Trigonal V2RhPd2Ga from first principles

The starting structure is that of Mn2Pd3Sn (P-3m1), with Mn replaced by V, Sn replaced by Ga, and the Pd on one of its sites replaced by Rh.

Method
VASP relaxed the atoms and the lattice in PBE, with PBE PAW potentials (V_pv, Ga_d, Rh_pv, Pd), a 520 eV cutoff, Gaussian smearing of 0.1 eV and 7×7×1 k-points along the computed cell's own vectors. The spins are collinear and spin–orbit coupling is left out, so no moment has an orbital part. An atom's moment is the part within a sphere round it, so the atoms' moments needn't add up to the cell's. In a test, such moments on V to Ni lay typically 0.2 to 0.4 μB from measured ordered moments. In a test, a search of spin orders like the one below ended with antiparallel spins for three in four known antiferromagnets, and with parallel ones for seven in eight ferromagnets.

Computing times, on virtual CPUs of a shared server
Method | k-points | Work | Runs | Total CPU time
PBE (VASP) | 7×7×1 | 1 cell of 24 atoms, relaxed | 8 | 9.9 h
A total includes any relaxation, mostly from another method's geometry, and further runs for band edges, spin states, other properties or references, whose cells and meshes can differ.

The PBE formation energy is against the pure elements, each relaxed by the same method, and has no fitted corrections. In a test on known compounds, such values lay typically 0.05 eV per atom from measured enthalpies, and over 0.18 in one case of ten. It doesn't show whether the crystal is stable against other compounds.

Results
Property | Method and value
Net spin moment of the 24-atom cell | PBE gives 0.00 μB
Formation energy | PBE gives −0.287 eV/atom
Volume | PBE gives 14.61 Å³ per atom

In PBE the state given has antiparallel spins that cancel, and no gap or one of under 0.1 eV. Its spins started with sizes of 2.5 μB on some of the V. The cell was doubled to hold this order. The crystal was first relaxed from a start with parallel spins, and two other patterns of signs were then tried at that geometry. The lower lay 1 meV per atom of V below the first state, so it was relaxed in its turn and is the one given. The first had antiparallel spins that don't cancel, with a net moment of 2.95 μB for this cell. So small a difference leaves the true order open. The relaxation kept the symmetry of the atoms and their starting spins. Any distortions of under 0.02 Å were then averaged out.

Structure
The crystal is trigonal (P-3m1). Its 24-atom cell in fractional coordinates:
a, b, c = 4.29, 4.29, 21.996 Å; α, β, γ = 90°, 90°, 120°
V 0 0 0.25
V 0.3333 0.6667 0.0562
V 0.6667 0.3333 0.4438
V 0 0 0
V 0 0 0.75
V 0.3333 0.6667 0.5562
V 0.6667 0.3333 0.9438
V 0 0 0.5
Ga 0.3333 0.6667 0.325
Ga 0.6667 0.3333 0.175
Ga 0.3333 0.6667 0.825
Ga 0.6667 0.3333 0.675
Rh 0.3333 0.6667 0.2102
Rh 0.6667 0.3333 0.2898
Rh 0.3333 0.6667 0.7102
Rh 0.6667 0.3333 0.7898
Pd 0.6667 0.3333 0.0613
Pd 0 0 0.3733
Pd 0 0 0.1267
Pd 0.3333 0.6667 0.4387
Pd 0.6667 0.3333 0.5613
Pd 0 0 0.8733
Pd 0 0 0.6267
Pd 0.3333 0.6667 0.9387

Spin moments in μB, in the same order of atoms:
PBE: 0.84 −0.18 0.43 0.76 −0.84 0.18 −0.43 −0.76 −0.01 −0.01 0.01 0.01 0.04 0.06 −0.04 −0.06 0.03 0.02 0.03 −0.03 −0.03 −0.02 −0.03 0.03